Relaxed structures: SrI2

One point defect at a time was put into SrI2: I vacancy; Sr vacancy. The perfect cell has 24 atoms. Its lattice was held, and the atoms relaxed.

SrI2 (Fm-3m), relaxed in PBE (Quantum ESPRESSO):
{"group": "Fm-3m", "cell": {"a": 8.047}, "sites": [["I", "8c", 0.25, 0.25, 0.25], ["Sr", "4a", 0, 0, 0]]}

SrI2 (Fm-3m), relaxed in PBE+D3(BJ) (VASP):
{"group": "Fm-3m", "cell": {"a": 7.941}, "sites": [["I", "8c", 0.25, 0.25, 0.25], ["Sr", "4a", 0, 0, 0]]}

SrI2 (Fm-3m), relaxed in RPBE (SIESTA):
{"group": "Fm-3m", "cell": {"a": 8.215}, "sites": [["I", "8c", 0.25, 0.25, 0.25], ["Sr", "4a", 0, 0, 0]]}

A neutral Sr vacancy in SrI2 (Fm-3m), 24-atom cell, relaxed in PBE (Quantum ESPRESSO):
{"group": "Fm-3m", "cell": {"a": 16.094}, "sites": [["I", "32f", 0.1235, 0.1235, 0.3765], ["I", "32f", 0.129, 0.129, 0.129], ["Sr", "4b", 0, 0, 0.5], ["Sr", "24d", 0, 0.25, 0.25]]}

A neutral Sr vacancy in SrI2 (Fm-3m), 24-atom cell, relaxed in PBE+D3(BJ) (VASP):
{"group": "Fm-3m", "cell": {"a": 15.882}, "sites": [["I", "32f", 0.124, 0.124, 0.376], ["I", "32f", 0.1272, 0.1272, 0.1272], ["Sr", "4b", 0, 0, 0.5], ["Sr", "24d", 0, 0.25, 0.25]]}

A neutral Sr vacancy in SrI2 (Fm-3m), 24-atom cell, relaxed in r2SCAN (VASP):
{"group": "Fm-3m", "cell": {"a": 16.087}, "sites": [["I", "32f", 0.1235, 0.1235, 0.3765], ["I", "32f", 0.1289, 0.1289, 0.1289], ["Sr", "4b", 0, 0, 0.5], ["Sr", "24d", 0, 0.25, 0.25]]}

A neutral Sr vacancy in SrI2 (Fm-3m), 24-atom cell, relaxed in RPBE (SIESTA):
{"group": "Fm-3m", "cell": {"a": 16.431}, "sites": [["I", "32f", 0.1234, 0.1234, 0.3766], ["I", "32f", 0.1293, 0.1293, 0.1293], ["Sr", "4b", 0, 0, 0.5], ["Sr", "24d", 0, 0.25, 0.25]]}
